Crystal record: Al2LaSi2 (P4/mmm)

This crystal was derived from Mg2LaSi2 (P4/mmm) by replacing Mg by Al.

r2SCAN: meta-GGA DFT (VASP), gave the structure
HSE06: hybrid DFT (VASP), at the r2SCAN geometry
PET-OMAD-S: machine-learned potential, relaxed for itself
AM05: plane-wave DFT (VASP), relaxed for itself

Computing times, on virtual CPUs of a shared AMD EPYC server
Method | k-points | One run
r2SCAN (VASP) | 8×8×6 | 4.1 min on 1 CPU
AM05 (VASP) | 8×8×6 | 82 s on 1 CPU
TASK (VASP) | 8×8×6 | 10 min on 1 CPU
HSE06 (VASP) | 8×8×6 | 10 min on 6 CPUs
HSE12s (VASP) | 8×8×6 | 13 min on 6 CPUs
PET-OMAD-S | n/a | under 1 s on 1 CPU
One run is the wall time to compute the 5-atom cell from scratch, at fixed geometry with those k-points, plus any analysis of its bands, orbitals and charges, which differs between methods. HSE06 (VASP) takes its exact exchange from every second k-point along each axis. HSE12s (VASP) takes its exact exchange from every second k-point along each axis.

HSE06 tends to make a metal's bands too wide and its moments too large, so a GGA is often nearer to measurement. The density of states is a broadened average over interpolated bands, and can be 20% or more from the value at the Fermi level itself.

data_Al2LaSi2
_symmetry_space_group_name_H-M 'P4/mmm'
_symmetry_Int_Tables_number 123
_cell_length_a 4.252
_cell_length_b 4.252
_cell_length_c 5.334
_cell_angle_alpha 90
_cell_angle_beta 90
_cell_angle_gamma 90
loop_
_atom_site_label
_atom_site_fract_x
_atom_site_fract_y
_atom_site_fract_z
Al1 0 0.5 0.5
Si1 0.5 0.5 0.2199
La1 0 0 0

At 0 K, PET-OMAD-S finds no imaginary vibration in a supercell of 40 atoms.

Formation energy (eV/atom): r2SCAN gives −0.423, PET-OMAD-S gives −0.401, AM05 gives −0.454
Volume per atom (Å³): r2SCAN gives 19.29, PET-OMAD-S gives 18.71, AM05 gives 18.85
Bulk modulus (GPa): PET-OMAD-S gives 85
Density of states at E_F (states/eV per atom): r2SCAN gives 0.43, HSE06 gives 0.36, AM05 gives 0.46

It has no band gap in r2SCAN. It has none in HSE06 or HSE12s either. With 11×11×8 k-points in place of 8×8×6, r2SCAN gives a density of states at E_F of 0.37 states/eV per atom. Local-orbital vdW-DF2 in the program SIESTA disagrees on the volume per atom, giving 21.22 Å³. RPA@r2SCAN in the program VASP has no result, as it didn't converge within the allowed steps.